Relaxed structures: PtNi3Si4

The amount of Co in strained PtNi3Si4 was varied, by putting it in place of one Ni atom (site 2 of 3) in cells of 32 and 16 atoms. In each cell the atoms and the lattice normal to the strained plane relaxed.

PtNi3Si4 (Pm), under -1.2% of biaxial strain in the (010) plane (on the ordered crystal's own axes), relaxed in PBE (VASP):
{"group": "Pm", "cell": {"a": 5.225, "b": 3.474, "c": 5.696, "beta": 90.21}, "sites": [["Ni", "1a", 0.5055, 0, 0.3149], ["Ni", "1b", 0.4884, 0.5, 0.69], ["Ni", "1b", 0.9946, 0.5, 0.8047], ["Pt", "1a", 0.0051, 0, 0.1871], ["Si", "1a", 0.1865, 0, 0.597], ["Si", "1a", 0.672, 0, 0.9002], ["Si", "1b", 0.3362, 0.5, 0.0773], ["Si", "1b", 0.8117, 0.5, 0.4288]]}

Co substituting for Ni (site 2 of 3) in PtNi3Si4 (Pm), under -1.2% of biaxial strain in the (010) plane (on the ordered crystal's own axes), 8.33% Co, relaxed in PBE (VASP):
32
Lattice="-5.6773 -5.2245 0 -5.7154 5.2245 0 0.0191 -5.2245 -6.9305" pbc="T T T"
Pt -4.614 -5.208 -6.927
Si -7.975 -4.25 -6.927
Ni -3.897 -2.584 -6.921
Si -5.227 -8.696 -5.201
Si -3.232 -6.203 -5.198
Ni -6.794 -5.252 -5.184
Si -5.246 -3.472 -5.195
Ni -7.453 -2.67 -5.212
Ni -1.757 -2.67 -5.183
Si -3.251 -0.978 -5.198
Ni -6.813 -0.027 -5.211
Si -6.225 -6.939 -3.46
Si -2.278 -4.25 -3.468
Ni -9.593 -2.584 -3.475
Ni -3.896 -2.586 -3.464
Si -6.277 -1.719 -3.456
Pt -4.633 0.017 -3.469
Pt -4.604 -5.193 -3.449
Si -7.973 -4.227 -3.442
Ni -6.791 -5.263 -1.733
Si -5.268 -3.452 -1.733
Co -7.436 -2.665 -1.733
Ni -1.753 -2.676 -1.733
Si -8.928 -1.01 -1.733
Si -3.258 -0.995 -1.733
Ni -6.806 -0.025 -1.733
Si -5.254 1.75 -1.733
Ni -3.896 -2.586 -0.001
Si -6.277 -1.719 -0.01
Pt -10.319 0.032 -0.017
Si -2.295 0.997 -0.023
Si -6.264 3.51 -0.006

Co substituting for Ni (site 2 of 3) in PtNi3Si4 (Pm), under -1.2% of biaxial strain in the (010) plane (on the ordered crystal's own axes), 16.7% Co, relaxed in PBE (VASP):
16
Lattice="0.0191 -5.2245 -3.4532 -0.0191 5.2245 -3.4532 5.6963 0 3.4532" pbc="T T T"
Si 0.436 1.748 -5.18
Ni 1.798 -2.587 -3.455
Si 3.401 0.996 -3.479
Ni 1.779 2.638 -3.451
Pt 1.07 0.022 -3.435
Co 3.957 -2.665 -1.727
Si 2.475 -1.003 -1.727
Ni 4.586 -0.015 -1.727
Si 0.409 1.766 -1.727
Ni 3.918 2.553 -1.727
Si 2.413 4.236 -1.727
Si 5.128 -1.718 -0.017
Pt 1.07 0.022 -0.019
Si 3.401 0.996 0.026
Si 5.109 3.507 0.017
Ni 4.581 -0.046 1.727
